Trigonal Sb4GaAlAs6 from first principles

Sb4GaAlAs6 was modelled from In4GaAlN6 (P3m1; itself made from InN by substitution) by replacing N by As, then replacing In by Sb.

GPAW relaxed the cell in PBEsol, with GPAW's PBE PAW data sets, plane waves to 550 eV, Gaussian smearing of 0.1 eV. A copy was also relaxed with the machine-learned potential MACE-MPA-0 and r2SCAN (our DFT code).

Computing times, on virtual CPUs of a shared Intel Xeon (Granite Rapids) server
Method | k-points | One run
PBEsol (GPAW) | 9×9×2 | not given
r2SCAN (our DFT code) | 9×9×2 | 3.9 min on 2 CPUs
HSE03 (our DFT code) | 5×5×1 | 5.7 min on 2 CPUs
MACE-MPA-0 | n/a | under 1 s on 1 CPU
One run is the wall time to compute the 12-atom cell from scratch, at fixed geometry with those k-points, plus any analysis of its bands, orbitals and charges, which differs between methods.

An atom moved by 0.9 Å as the cell relaxed, so its bonds may not be those that it was built with. The cell's proportions changed by 35% as it relaxed. A machine-learned potential finds that this structure, once disturbed, distorts and gains at least 43 meV per atom. The density of states is a broadened average over interpolated bands, and can be 20% or more from the value at the Fermi level itself.

The crystal is trigonal (P3m1). Its primitive cell in POSCAR format:
Sb4GaAlAs6
1.0
3.9302 0 0
-1.9651 3.4036 0
0 0 26.3258
As Al Ga Sb
6 1 1 4
Direct
0 0 0.3164
0.6667 0.3333 0.1336
0 0 0.6182
0.6667 0.3333 0.4889
0 0 0.9357
0.6667 0.3333 0.7448
0.6667 0.3333 0.6484
0 0 0.5214
0 0 0.1892
0.6667 0.3333 0.9914
0.6667 0.3333 0.3726
0 0 0.7995

Method | Formation energy (eV/atom) | Volume per atom (Å³) | Density of states within 0.4 eV of E_F (states/eV per atom)
PBEsol | 0.057 | 29.35 | 0.31
MACE-MPA-0 | −0.048 | 31.02 | n/a
r2SCAN | −0.052 | 32.44 | 0.25

It has no band gap in PBEsol, and the states at the Fermi level are mainly As p and Sb p.

At 0 K, MACE-MPA-0 finds a vibration that is very soft or unstable. In PBEsol it is unstable against its elements.